Relaxed structures: Sb4SeTe5

One point defect at a time was put into Sb4SeTe5: Sb vacancy (site 1 of 4); Sb vacancy (site 3 of 4); Sb-on-Te antisite (site 1 of 5). The perfect cell has 30 atoms. Its lattice was held, and the atoms relaxed.

A neutral Sb vacancy (site 1 of 4) in Sb4SeTe5 (P1), 30-atom cell, relaxed in PBE+D3(BJ) (VASP):
29
Lattice="0.8536 -4.2306 -7.2772 9.9443 2.1153 -0.0634 -0.8536 -8.4612 7.2772" pbc="T T T"
Te 10.749 -2.124 -7.249
Te 4.284 -4.194 -4.464
Te 10.358 -4.188 -3.748
Te 10.307 -0.072 -3.726
Te 6.702 -2.086 -3.059
Te 6.539 -6.312 -2.943
Sb 2.174 -8.398 -2.27
Sb 2.34 -4.23 -2.189
Sb 8.073 -4.142 -1.545
Sb 7.999 -8.455 -1.354
Sb 7.97 -0.059 -1.381
Te 3.727 -10.613 -0.756
Te 3.829 -6.355 -0.751
Te 3.872 -2.102 -0.783
Te 9.936 -6.343 -0.055
Te 0.023 -4.231 -0.011
Se 6.349 -8.367 0.723
Se 6.385 -4.222 0.71
Se 6.368 -0.08 0.756
Sb 1.735 -10.57 1.445
Sb 1.858 -2.091 1.404
Sb 1.784 -6.38 1.503
Sb 7.661 -6.409 2.049
Sb 7.687 -2.056 2.028
Te 3.399 -4.236 2.838
Te 3.33 -8.49 2.886
Te 9.51 -4.239 3.595
Te 5.645 -6.373 4.427
Sb 1.194 -8.537 5.116

A neutral Sb vacancy (site 3 of 4) in Sb4SeTe5 (P1), 30-atom cell, relaxed in PBE+D3(BJ) (VASP):
29
Lattice="0.8536 -4.2306 -7.2772 9.9443 2.1153 -0.0634 -0.8536 -8.4612 7.2772" pbc="T T T"
Sb 8.532 -2.145 -5.137
Te 4.156 -4.225 -4.53
Te 10.324 -4.242 -3.665
Te 10.322 -0.014 -3.698
Te 6.596 -6.164 -2.882
Te 6.631 -2.278 -2.871
Sb 2.334 -8.44 -2.207
Sb 2.233 -4.234 -2.241
Sb 8.035 -8.333 -1.461
Sb 8.026 -0.115 -1.48
Te 3.875 -6.325 -0.763
Te 3.822 -10.577 -0.723
Te 3.802 -2.138 -0.737
Te 9.901 -6.226 -0.133
Te 9.928 -2.242 -0.095
Se 6.34 -8.416 0.72
Se 6.321 -0.05 0.723
Se 6.34 -4.251 0.777
Sb 1.656 -10.49 1.363
Sb 1.883 -6.323 1.496
Sb 1.601 -2.185 1.463
Sb 7.661 -6.23 2.033
Sb 7.571 -2.238 2.08
Te 3.438 -8.509 2.833
Te 3.44 -4.17 2.85
Te 9.484 -4.216 3.584
Te 5.709 -6.347 4.393
Sb 1.457 -8.493 5.1
Te 9.081 -6.338 7.158

A neutral Sb-on-Te antisite (site 1 of 5) in Sb4SeTe5 (P1), 30-atom cell, relaxed in PBE+D3(BJ) (VASP):
30
Lattice="0.8536 -4.2306 -7.2772 9.9443 2.1153 -0.0634 -0.8536 -8.4612 7.2772" pbc="T T T"
Sb 8.511 -2.129 -5.189
Sb 4.381 -4.237 -4.438
Te 10.291 -4.231 -3.711
Te 6.508 -6.344 -2.915
Te 6.521 -2.112 -2.93
Sb 2.4 -4.223 -2.253
Sb 2.231 -8.446 -2.198
Sb 8.092 0.005 -1.457
Sb 8.04 -8.456 -1.449
Sb 8.109 -4.238 -1.43
Te 3.798 -10.583 -0.757
Te 3.836 -2.115 -0.753
Te 3.813 -6.359 -0.746
Te 9.892 -6.355 -0.079
Te 9.875 -2.105 -0.088
Se 6.305 -8.472 0.732
Se 6.316 -4.247 0.738
Se 6.296 0.006 0.744
Sb 1.722 -6.325 1.421
Sb 1.874 -10.639 1.497
Sb 1.868 -2.051 1.478
Sb 7.675 -6.347 2.08
Sb 7.71 -2.1 2.051
Te 3.341 -8.432 2.804
Te 3.352 -4.242 2.819
Te 9.438 -8.473 3.58
Te 9.427 -4.239 3.578
Te 5.671 -6.349 4.369
Sb 1.363 -8.464 5.076
Te 9.062 -6.348 7.203
